Relaxed structures: KNaSe

In KNaSe, a fraction x of the K atoms was replaced by Cs. Every composition used one cell of 12 atoms with 4 of these sites, and the atoms and the lattice relaxed.

CsKNa2Se2 (P-4m2), relaxed in r2SCAN:
{"group": "P-4m2", "cell": {"a": 5.357, "c": 7.586}, "sites": [["Cs", "1a", 0, 0, 0], ["K", "1c", 0.5, 0.5, 0.5], ["Na", "1b", 0.5, 0.5, 0], ["Na", "1d", 0, 0, 0.5], ["Se", "2g", 0, 0.5, 0.2717]]}
